Relaxed structures: MoTe2

Shear strain was applied to MoTe2 between [001] and [010]. The strain is the decrease of the right angle between them, in hundredths of a radian. Only the atoms relaxed in the strained cells.

MoTe2 (P21/m), relaxed in rev-vdW-DF2 (Quantum ESPRESSO):
{"group": "P2_1/m", "cell": {"a": 6.345, "b": 3.512, "c": 13.875, "beta": 92.95}, "sites": [["Mo", "2e", 0.178, 0.75, 0.4929], ["Mo", "2e", 0.3205, 0.25, 0.9921], ["Te", "2e", 0.0633, 0.25, 0.3499], ["Te", "2e", 0.0853, 0.75, 0.1038], ["Te", "2e", 0.4069, 0.75, 0.8495], ["Te", "2e", 0.4395, 0.25, 0.6041]]}

MoTe2 (P21/m), +1.12% shear strain between [001] and [010], relaxed in r2SCAN+D3(BJ) (VASP):
{"group": "P-1", "cell": {"a": 3.494, "b": 6.321, "c": 13.998, "alpha": 86.92, "beta": 89.36, "gamma": 89.97}, "sites": [["Mo", "2i", 0.2498, 0.1792, 0.5069], ["Mo", "2i", 0.25, 0.6809, 0.9924], ["Te", "2i", 0.244, 0.4059, 0.1469], ["Te", "2i", 0.2464, 0.5596, 0.6033], ["Te", "2i", 0.2539, 0.0856, 0.8969], ["Te", "2i", 0.2558, 0.9373, 0.3534]]}

MoTe2 (P21/m), +1.12% shear strain between [001] and [010], relaxed in rev-vdW-DF2 (Quantum ESPRESSO):
{"group": "P-1", "cell": {"a": 3.513, "b": 6.344, "c": 13.881, "alpha": 87.04, "beta": 89.36, "gamma": 89.97}, "sites": [["Mo", "2i", 0.2498, 0.178, 0.5071], ["Mo", "2i", 0.2501, 0.6795, 0.9921], ["Te", "2i", 0.2439, 0.4068, 0.1504], ["Te", "2i", 0.2465, 0.5605, 0.604], ["Te", "2i", 0.2538, 0.0853, 0.8962], ["Te", "2i", 0.2559, 0.9367, 0.3499]]}

MoTe2 (P21/m), +2.25% shear strain between [001] and [010], relaxed in r2SCAN+D3(BJ) (VASP):
{"group": "P-1", "cell": {"a": 3.494, "b": 6.321, "c": 13.999, "alpha": 86.92, "beta": 88.71, "gamma": 89.93}, "sites": [["Mo", "2i", 0.2496, 0.1792, 0.5069], ["Mo", "2i", 0.2501, 0.6809, 0.9924], ["Te", "2i", 0.238, 0.4059, 0.1469], ["Te", "2i", 0.2426, 0.5596, 0.6032], ["Te", "2i", 0.2579, 0.0856, 0.897], ["Te", "2i", 0.2616, 0.9374, 0.3534]]}

MoTe2 (P21/m), +2.25% shear strain between [001] and [010], relaxed in rev-vdW-DF2 (Quantum ESPRESSO):
{"group": "P-1", "cell": {"a": 3.513, "b": 6.344, "c": 13.882, "alpha": 87.04, "beta": 88.71, "gamma": 89.93}, "sites": [["Mo", "2i", 0.2495, 0.178, 0.5071], ["Mo", "2i", 0.2502, 0.6795, 0.9921], ["Te", "2i", 0.2378, 0.4068, 0.1504], ["Te", "2i", 0.2431, 0.5605, 0.604], ["Te", "2i", 0.2575, 0.0853, 0.8963], ["Te", "2i", 0.2618, 0.9367, 0.3499]]}

MoTe2 (P21/m), +3.38% shear strain between [001] and [010], relaxed in r2SCAN+D3(BJ) (VASP):
{"group": "P-1", "cell": {"a": 3.495, "b": 6.321, "c": 14.0, "alpha": 86.92, "beta": 88.06, "gamma": 89.9}, "sites": [["Mo", "2i", 0.2493, 0.1792, 0.5069], ["Mo", "2i", 0.2502, 0.6809, 0.9924], ["Te", "2i", 0.2318, 0.4058, 0.1469], ["Te", "2i", 0.2389, 0.5597, 0.6031], ["Te", "2i", 0.2619, 0.0856, 0.8971], ["Te", "2i", 0.2676, 0.9374, 0.3533]]}

MoTe2 (P21/m), +3.38% shear strain between [001] and [010], relaxed in rev-vdW-DF2 (Quantum ESPRESSO):
{"group": "P-1", "cell": {"a": 3.513, "b": 6.344, "c": 13.883, "alpha": 87.04, "beta": 88.06, "gamma": 89.9}, "sites": [["Mo", "2i", 0.2493, 0.178, 0.5071], ["Mo", "2i", 0.2503, 0.6795, 0.9921], ["Te", "2i", 0.2318, 0.4067, 0.1504], ["Te", "2i", 0.2394, 0.5605, 0.6039], ["Te", "2i", 0.2616, 0.0854, 0.8964], ["Te", "2i", 0.2677, 0.9368, 0.3499]]}
